Co2OS (P-4m2)

The starting structure is that of CuO (C2/c), with half of the O replaced by S and Cu replaced by Co in one ordered arrangement.

VASP relaxed the cell in PBE, with PBE PAW potentials (O, S, Co), a 520 eV cutoff, Gaussian smearing of 0.1 eV. That geometry also served for local-orbital PBE+U (GPAW; U = 3.3 eV on Co 3d) and r2SCAN (GPAW).

Computing times, on virtual CPUs of a shared server
Method | k-points | One run
PBE (VASP) | 13×13×7 | not given
PBE+U (GPAW) | 13×13×7 | 9.4 min on 2 CPUs
r2SCAN (GPAW) | 13×13×7 | 2.7 min on 8 CPUs
HSE06 (VASP) | 7×7×4 | not given
One run is the wall time to compute the 4-atom cell from scratch, at fixed geometry with those k-points, plus any analysis of its bands, orbitals and charges, which differs between methods.

The density of states is a broadened average over interpolated bands, and can be 20% or more from the value at the Fermi level itself. The formation energy's elemental references include the S8 molecule. The spins were started parallel.

Property | PBE | PBE+U | r2SCAN
Formation energy (eV/atom) | −0.411 | n/a | n/a
Spin moment per atom (μB) | 0.48 | 1.07 | 0.50
Volume per atom (Å³) | 12.31 | n/a | n/a
Density of states within 0.4 eV of E_F (states/eV per atom) | 1.06 | 0.45 | 0.73

It has no band gap in PBE, and the states at the Fermi level are mainly Co d.

At 0 K, PBE finds no imaginary vibration at the zone centre.

The crystal is tetragonal (P-4m2). Its primitive cell in extended XYZ format, in Å:
4
Lattice="2.1012 -2.1017 0.0459 2.1012 2.1017 0.0459 -0.1218 0 5.5737" pbc="T T T"
O 2.04 0 2.833
S 2.101 0 0.046
Co 1.017 -1.051 1.579
Co 0.963 1.051 4.041